Relaxed structures: RbAgS

In RbAgS, every Rb atom was replaced by Na or Cs. Each began in the structure of RbAgS, and the atoms and the lattice relaxed within its symmetry.

RbAgS (P63/mmc), relaxed in PBEsol (VASP):
{"group": "P6_3/mmc", "cell": {"a": 4.313, "c": 9.729}, "sites": [["Ag", "2c", "1/3", "2/3", 0.25], ["Rb", "2a", 0, 0, 0], ["S", "2d", "1/3", "2/3", 0.75]]}

RbAgS (P63/mmc), relaxed in r2SCAN (VASP):
{"group": "P6_3/mmc", "cell": {"a": 4.385, "c": 9.734}, "sites": [["Ag", "2c", "1/3", "2/3", 0.25], ["Rb", "2a", 0, 0, 0], ["S", "2d", "1/3", "2/3", 0.75]]}

RbAgS (P63/mmc), relaxed in LDA (GPAW):
{"group": "P6_3/mmc", "cell": {"a": 4.257, "c": 9.476}, "sites": [["Ag", "2c", "1/3", "2/3", 0.25], ["Rb", "2a", 0, 0, 0], ["S", "2d", "1/3", "2/3", 0.75]]}

RbAgS (P63/mmc), relaxed in vdW-DF3-opt2 (Quantum ESPRESSO):
{"group": "P6_3/mmc", "cell": {"a": 4.376, "c": 9.607}, "sites": [["Ag", "2c", "1/3", "2/3", 0.25], ["Rb", "2a", 0, 0, 0], ["S", "2d", "1/3", "2/3", 0.75]]}

RbAgS (P63/mmc), relaxed in PBEsol+D3(BJ) (SIESTA):
{"group": "P6_3/mmc", "cell": {"a": 4.306, "c": 9.311}, "sites": [["Ag", "2c", "1/3", "2/3", 0.25], ["Rb", "2a", 0, 0, 0], ["S", "2d", "1/3", "2/3", 0.75]]}

NaAgS (P63/mmc), relaxed in PBEsol (VASP):
{"group": "P6_3/mmc", "cell": {"a": 4.257, "c": 7.629}, "sites": [["Ag", "2c", "1/3", "2/3", 0.25], ["Na", "2a", 0, 0, 0], ["S", "2d", "1/3", "2/3", 0.75]]}

NaAgS (P63/mmc), relaxed in r2SCAN (VASP):
{"group": "P6_3/mmc", "cell": {"a": 4.315, "c": 7.478}, "sites": [["Ag", "2c", "1/3", "2/3", 0.25], ["Na", "2a", 0, 0, 0], ["S", "2d", "1/3", "2/3", 0.75]]}

NaAgS (P63/mmc), relaxed in LDA (GPAW):
{"group": "P6_3/mmc", "cell": {"a": 4.213, "c": 7.358}, "sites": [["Ag", "2c", "1/3", "2/3", 0.25], ["Na", "2a", 0, 0, 0], ["S", "2d", "1/3", "2/3", 0.75]]}

NaAgS (P63/mmc), relaxed in vdW-DF3-opt2 (Quantum ESPRESSO):
{"group": "P6_3/mmc", "cell": {"a": 4.319, "c": 7.499}, "sites": [["Ag", "2c", "1/3", "2/3", 0.25], ["Na", "2a", 0, 0, 0], ["S", "2d", "1/3", "2/3", 0.75]]}

NaAgS (P63/mmc), relaxed in PBEsol+D3(BJ) (SIESTA) (doubtful: it relaxed to a cell whose proportions differ from the given one's by over 8%):
{"group": "P6_3/mmc", "cell": {"a": 4.289, "c": 6.893}, "sites": [["Ag", "2c", "1/3", "2/3", 0.25], ["Na", "2a", 0, 0, 0], ["S", "2d", "1/3", "2/3", 0.75]]}

CsAgS (P63/mmc), relaxed in PBEsol (VASP):
{"group": "P6_3/mmc", "cell": {"a": 4.334, "c": 10.413}, "sites": [["Ag", "2c", "1/3", "2/3", 0.25], ["Cs", "2a", 0, 0, 0], ["S", "2d", "1/3", "2/3", 0.75]]}

CsAgS (P63/mmc), relaxed in r2SCAN (VASP):
{"group": "P6_3/mmc", "cell": {"a": 4.409, "c": 10.546}, "sites": [["Ag", "2c", "1/3", "2/3", 0.25], ["Cs", "2a", 0, 0, 0], ["S", "2d", "1/3", "2/3", 0.75]]}

CsAgS (P63/mmc), relaxed in LDA (GPAW):
{"group": "P6_3/mmc", "cell": {"a": 4.275, "c": 10.218}, "sites": [["Ag", "2c", "1/3", "2/3", 0.25], ["Cs", "2a", 0, 0, 0], ["S", "2d", "1/3", "2/3", 0.75]]}

CsAgS (P63/mmc), relaxed in vdW-DF3-opt2 (Quantum ESPRESSO):
{"group": "P6_3/mmc", "cell": {"a": 4.395, "c": 10.367}, "sites": [["Ag", "2c", "1/3", "2/3", 0.25], ["Cs", "2a", 0, 0, 0], ["S", "2d", "1/3", "2/3", 0.75]]}

CsAgS (P63/mmc), relaxed in PBEsol+D3(BJ) (SIESTA):
{"group": "P6_3/mmc", "cell": {"a": 4.321, "c": 10.048}, "sites": [["Ag", "2c", "1/3", "2/3", 0.25], ["Cs", "2a", 0, 0, 0], ["S", "2d", "1/3", "2/3", 0.75]]}

CsAgS (P63/mmc), held on the lattice of RbAgS, relaxed in HSE06 (VASP):
{"group": "P6_3/mmc", "cell": {"a": 4.399, "c": 9.849}, "sites": [["Ag", "2c", "1/3", "2/3", 0.25], ["Cs", "2a", 0, 0, 0], ["S", "2d", "1/3", "2/3", 0.75]]}

CsAgS (P63/mmc), held on the lattice of RbAgS, relaxed in PBEsol (VASP):
{"group": "P6_3/mmc", "cell": {"a": 4.313, "c": 9.729}, "sites": [["Ag", "2c", "1/3", "2/3", 0.25], ["Cs", "2a", 0, 0, 0], ["S", "2d", "1/3", "2/3", 0.75]]}

CsAgS (P63/mmc), held on the lattice of RbAgS, relaxed in r2SCAN (VASP):
{"group": "P6_3/mmc", "cell": {"a": 4.385, "c": 9.731}, "sites": [["Ag", "2c", "1/3", "2/3", 0.25], ["Cs", "2a", 0, 0, 0], ["S", "2d", "1/3", "2/3", 0.75]]}

CsAgS (P63/mmc), held on the lattice of RbAgS, relaxed in LDA (GPAW):
{"group": "P6_3/mmc", "cell": {"a": 4.257, "c": 9.477}, "sites": [["Ag", "2c", "1/3", "2/3", 0.25], ["Cs", "2a", 0, 0, 0], ["S", "2d", "1/3", "2/3", 0.75]]}

CsAgS (P63/mmc), held on the lattice of RbAgS, relaxed in vdW-DF3-opt2 (Quantum ESPRESSO):
{"group": "P6_3/mmc", "cell": {"a": 4.376, "c": 9.608}, "sites": [["Ag", "2c", "1/3", "2/3", 0.25], ["Cs", "2a", 0, 0, 0], ["S", "2d", "1/3", "2/3", 0.75]]}

CsAgS (P63/mmc), held on the lattice of RbAgS, relaxed in PBEsol+D3(BJ) (SIESTA):
{"group": "P6_3/mmc", "cell": {"a": 4.306, "c": 9.312}, "sites": [["Ag", "2c", "1/3", "2/3", 0.25], ["Cs", "2a", 0, 0, 0], ["S", "2d", "1/3", "2/3", 0.75]]}
